Relaxed structures: In4GaP4Sb

In In4GaP4Sb, every Ga atom was replaced by B or Al. Each began in the structure of In4GaP4Sb, and the atoms and the lattice relaxed within its symmetry.

In4GaP4Sb (Imm2), relaxed in r2SCAN (VASP):
{"group": "Imm2", "cell": {"a": 4.193, "b": 4.195, "c": 29.763}, "sites": [["Ga", "2b", 0, 0.5, 0.8044], ["In", "2b", 0, 0.5, 0.213], ["In", "2b", 0, 0.5, 0.3956], ["In", "2b", 0, 0.5, 0.5929], ["In", "2b", 0, 0.5, 0.9941], ["P", "2a", 0, 0, 0.0435], ["P", "2a", 0, 0, 0.2626], ["P", "2a", 0, 0, 0.4448], ["P", "2a", 0, 0, 0.8461], ["Sb", "2a", 0, 0, 0.653]]}

In4GaP4Sb (Imm2), relaxed in GAM (VASP):
{"group": "Imm2", "cell": {"a": 4.245, "b": 4.247, "c": 30.214}, "sites": [["Ga", "2a", 0, 0, 0.8051], ["In", "2a", 0, 0, 0.2135], ["In", "2a", 0, 0, 0.3962], ["In", "2a", 0, 0, 0.5917], ["In", "2a", 0, 0, 0.9936], ["P", "2b", 0, 0.5, 0.0426], ["P", "2b", 0, 0.5, 0.2628], ["P", "2b", 0, 0.5, 0.4449], ["P", "2b", 0, 0.5, 0.8472], ["Sb", "2b", 0, 0.5, 0.6526]]}

In4GaP4Sb (Imm2), relaxed in WC (SIESTA):
{"group": "Imm2", "cell": {"a": 4.211, "b": 4.211, "c": 29.829}, "sites": [["Ga", "2b", 0, 0.5, 0.8044], ["In", "2b", 0, 0.5, 0.2128], ["In", "2b", 0, 0.5, 0.3957], ["In", "2b", 0, 0.5, 0.5929], ["In", "2b", 0, 0.5, 0.9942], ["P", "2a", 0, 0, 0.0436], ["P", "2a", 0, 0, 0.2623], ["P", "2a", 0, 0, 0.4449], ["P", "2a", 0, 0, 0.8463], ["Sb", "2a", 0, 0, 0.6529]]}

In4BP4Sb (Imm2), unstable to distortion according to a learned potential, relaxed in PBEsol (VASP):
{"group": "Imm2", "cell": {"a": 3.926, "b": 4.059, "c": 29.672}, "sites": [["B", "2a", 0, 0, 0.1954], ["In", "2a", 0, 0, 0.0106], ["In", "2a", 0, 0, 0.4068], ["In", "2a", 0, 0, 0.6138], ["In", "2a", 0, 0, 0.7771], ["P", "2b", 0, 0.5, 0.0603], ["P", "2b", 0, 0.5, 0.2249], ["P", "2b", 0, 0.5, 0.4566], ["P", "2b", 0, 0.5, 0.6644], ["Sb", "2b", 0, 0.5, 0.84]]}

In4BP4Sb (Imm2), unstable to distortion according to a learned potential, relaxed in GAM (VASP):
{"group": "Imm2", "cell": {"a": 3.989, "b": 4.093, "c": 30.263}, "sites": [["B", "2a", 0, 0, 0.1948], ["In", "2a", 0, 0, 0.0107], ["In", "2a", 0, 0, 0.4082], ["In", "2a", 0, 0, 0.6126], ["In", "2a", 0, 0, 0.7766], ["P", "2b", 0, 0.5, 0.0601], ["P", "2b", 0, 0.5, 0.2253], ["P", "2b", 0, 0.5, 0.4578], ["P", "2b", 0, 0.5, 0.6631], ["Sb", "2b", 0, 0.5, 0.8408]]}

In4AlP4Sb (Imm2), relaxed in GAM (VASP):
{"group": "Imm2", "cell": {"a": 4.235, "b": 4.236, "c": 30.082}, "sites": [["Al", "2a", 0, 0, 0.805], ["In", "2a", 0, 0, 0.2144], ["In", "2a", 0, 0, 0.3952], ["In", "2a", 0, 0, 0.592], ["In", "2a", 0, 0, 0.9933], ["P", "2b", 0, 0.5, 0.0426], ["P", "2b", 0, 0.5, 0.2643], ["P", "2b", 0, 0.5, 0.4443], ["P", "2b", 0, 0.5, 0.8456], ["Sb", "2b", 0, 0.5, 0.6532]]}

In4AlP4Sb (Imm2), relaxed in WC (SIESTA):
{"group": "Imm2", "cell": {"a": 4.216, "b": 4.216, "c": 29.693}, "sites": [["Al", "2b", 0, 0.5, 0.8044], ["In", "2b", 0, 0.5, 0.2133], ["In", "2b", 0, 0.5, 0.3952], ["In", "2b", 0, 0.5, 0.5931], ["In", "2b", 0, 0.5, 0.994], ["P", "2a", 0, 0, 0.0435], ["P", "2a", 0, 0, 0.2632], ["P", "2a", 0, 0, 0.4446], ["P", "2a", 0, 0, 0.8454], ["Sb", "2a", 0, 0, 0.6532]]}
